Relaxed structures: ScFe2SnO6

One point defect at a time was put into ScFe2SnO6: Fe-on-Sc antisite; Sc interstitial. The perfect cell has 40 atoms. Its lattice was held, and the atoms relaxed.

A neutral Fe-on-Sc antisite in ScFe2SnO6 (R3), 40-atom cell, spin-polarized, relaxed in r2SCAN:
{"group": "R3", "cell": {"a": 10.493, "c": 14.036}, "sites": [["Fe", "3a", 0, 0, 0.0037], ["Fe", "3a", 0, 0, 0.5086], ["Fe", "3a", 0, 0, 0.7164], ["Fe", "9b", 0, 0.5014, 0.5026], ["Fe", "9b", 0.1721, 0.3459, 0.3371], ["O", "9b", 0.0077, 0.8542, 0.6102], ["O", "9b", 0.0131, 0.835, 0.9446], ["O", "9b", 0.0152, 0.3369, 0.9448], ["O", "9b", 0.0152, 0.1773, 0.4473], ["O", "9b", 0.0231, 0.685, 0.4434], ["O", "9b", 0.1505, 0.003, 0.1102], ["O", "9b", 0.1628, 0.4871, 0.447], ["O", "9b", 0.1643, 0.6817, 0.9407], ["Sc", "9b", 0.1674, 0.8307, 0.0478], ["Sn", "3a", 0, 0, 0.2138], ["Sn", "9b", 0.165, 0.3352, 0.5455]]}

A neutral Fe-on-Sc antisite in ScFe2SnO6 (R3), 40-atom cell, spin-polarized, relaxed in PBEsol:
{"group": "R3", "cell": {"a": 10.414, "c": 14.016}, "sites": [["Fe", "3a", 0, 0, 0.284], ["Fe", "3a", 0, 0, 0.4914], ["Fe", "3a", 0, 0, 0.9931], ["Fe", "9b", 0.0119, 0.5057, 0.993], ["Fe", "9b", 0.1672, 0.8323, 0.8293], ["O", "9b", 0.0058, 0.1533, 0.8876], ["O", "9b", 0.0062, 0.3503, 0.3875], ["O", "9b", 0.008, 0.6518, 0.8893], ["O", "9b", 0.0081, 0.1792, 0.2203], ["O", "9b", 0.0117, 0.8267, 0.7231], ["O", "9b", 0.1507, 0.1495, 0.3895], ["O", "9b", 0.1716, 0.6844, 0.7217], ["O", "9b", 0.1719, 0.4866, 0.22], ["Sc", "9b", 0.0026, 0.5018, 0.284], ["Sn", "3a", 0, 0, 0.7833], ["Sn", "9b", 0.0021, 0.4996, 0.7853]]}

A neutral Sc interstitial in ScFe2SnO6 (R3), 40-atom cell, spin-polarized, relaxed in r2SCAN:
{"group": "R3", "cell": {"a": 10.493, "c": 14.036}, "sites": [["Fe", "3a", 0, 0, 0.0391], ["Fe", "3a", 0, 0, 0.4744], ["Fe", "9b", 0.0029, 0.5077, 0.9989], ["Fe", "9b", 0.1687, 0.3382, 0.8336], ["O", "9b", 0.004, 0.1667, 0.9468], ["O", "9b", 0.0089, 0.6495, 0.6086], ["O", "9b", 0.0123, 0.825, 0.4367], ["O", "9b", 0.0145, 0.8521, 0.1196], ["O", "9b", 0.0153, 0.3401, 0.4399], ["O", "9b", 0.1612, 0.4797, 0.9471], ["O", "9b", 0.1622, 0.0115, 0.5956], ["O", "9b", 0.1653, 0.1483, 0.7709], ["Sc", "3a", 0, 0, 0.2254], ["Sc", "3a", 0, 0, 0.8675], ["Sc", "9b", 0.0077, 0.5035, 0.2062], ["Sn", "3a", 0, 0, 0.6765], ["Sn", "9b", 0.0041, 0.4974, 0.7087]]}

A neutral Sc interstitial in ScFe2SnO6 (R3), 40-atom cell, spin-polarized, relaxed in PBEsol:
{"group": "R3", "cell": {"a": 10.414, "c": 14.016}, "sites": [["Fe", "3a", 0, 0, 0.0076], ["Fe", "3a", 0, 0, 0.4476], ["Fe", "9b", 0.0039, 0.5016, 0.9841], ["Fe", "9b", 0.1623, 0.8252, 0.821], ["O", "9b", 0.0074, 0.322, 0.7134], ["O", "9b", 0.0137, 0.189, 0.2085], ["O", "9b", 0.0147, 0.8475, 0.7147], ["O", "9b", 0.0155, 0.1643, 0.8922], ["O", "9b", 0.025, 0.6851, 0.2119], ["O", "9b", 0.1601, 0.1518, 0.3672], ["O", "9b", 0.1636, 0.6829, 0.7189], ["O", "9b", 0.1658, 0.002, 0.5388], ["Sc", "3a", 0, 0, 0.2622], ["Sc", "3a", 0, 0, 0.6181], ["Sc", "9b", 0.1705, 0.8292, 0.6136], ["Sn", "3a", 0, 0, 0.8085], ["Sn", "9b", 0.1633, 0.3377, 0.1101]]}
